HfV2CN2 (I4mm)

This crystal was derived from HfNb2CN2 (I4mm; itself made from NbN by substitution) by replacing Nb by V.

Method
Structure relaxed by r2SCAN in a DFT program. Relaxed separately: the hybrid HSE06.

Computing times, on virtual CPUs of a shared AMD EPYC server
Method | k-points | One run
r2SCAN | 13×13×13 | 93 s on 1 CPU
r2SCAN+D3(BJ)+SOC | 13×13×13 | 2.4 min on 1 CPU
HSE06 | 11×11×11 | 45 s on 8 CPUs
HSE12s+SOC | 11×11×11 | 8.1 min on 16 CPUs
One run is the wall time to compute the 6-atom cell from scratch, at fixed geometry with those k-points, plus any analysis of its bands, orbitals and charges, which differs between methods.

The formation energy's elemental references include diamond-cubic C. The plasma energy is the unscreened one, from the bands' slopes on the Fermi surface, which was sampled on a fine grid of its own, and not on the k-mesh. It is not the plasmon's energy, which is shifted by transitions between bands. Among metals that have been measured, Drude fits to optical data mostly come within 10% of such values for simple and noble metals. They are up to about 40% lower for transition metals and their compounds, and lower still for strongly correlated ones. The mean over directions is a root mean square, and can be far from the value in any one direction: here the values in the basal plane and along c differ by a factor of up to 5.5. In so anisotropic a metal, the value for the direction that conducts least is rough, and can be off twofold or more. Spin-orbit coupling can matter with Hf: in tests on metals with 5d elements, it lowered the plasma energy by 5% typically and 17% at most. The product ρλ of resistivity and mean free path follows from the Fermi surface alone, which was sampled on a fine grid of its own, and not on the k-mesh. It assumes one mean free path λ for all electrons, and gives neither ρ nor λ by itself. The smaller it is, the less resistivity a thin film's or wire's surfaces add. As a guide to real films it is rough: among metals that have been measured, fits to resistivity against thickness match it for some, and are larger for most, at times tenfold. The mean over directions is a harmonic one, and can be far from the value in any one direction: here the values in the basal plane and along c differ more than tenfold. Spin-orbit coupling can matter with Hf: in tests on W and Pt, it raised ρλ by 10 to 25%. HSE06 tends to make a metal's bands too wide and its moments too large, so a GGA is often nearer to measurement.

Properties
Formation energy (eV/atom): r2SCAN gives −1.183, HSE06 gives −1.079
Volume per atom (Å³): r2SCAN gives 10.00, HSE06 gives 9.88
Drude plasma energy (mean over directions), in eV: r2SCAN gives 5.56
Resistivity times mean free path, ρλ (mean over directions), in 10⁻¹⁶ Ω m²: r2SCAN gives 7.75

It has no band gap in r2SCAN, and the states at the Fermi level are mainly V d. It has none in HSE06 or HSE12s+SOC either.

Stability
At 0 K, PBEsol in a DFT program finds an imaginary vibration in a supercell of 384 atoms, which may only come from too few k-points.

Structure
data_HfV2CN2
_symmetry_space_group_name_H-M 'I4mm'
_symmetry_Int_Tables_number 107
_cell_length_a 3.022
_cell_length_b 3.022
_cell_length_c 13.137
_cell_angle_alpha 90
_cell_angle_beta 90
_cell_angle_gamma 90
loop_
_atom_site_label
_atom_site_fract_x
_atom_site_fract_y
_atom_site_fract_z
C1 0 0 0.9962
N1 0 0 0.6707
N2 0 0 0.3354
V1 0 0 0.8466
V2 0 0 0.4867
Hf1 0 0 0.1645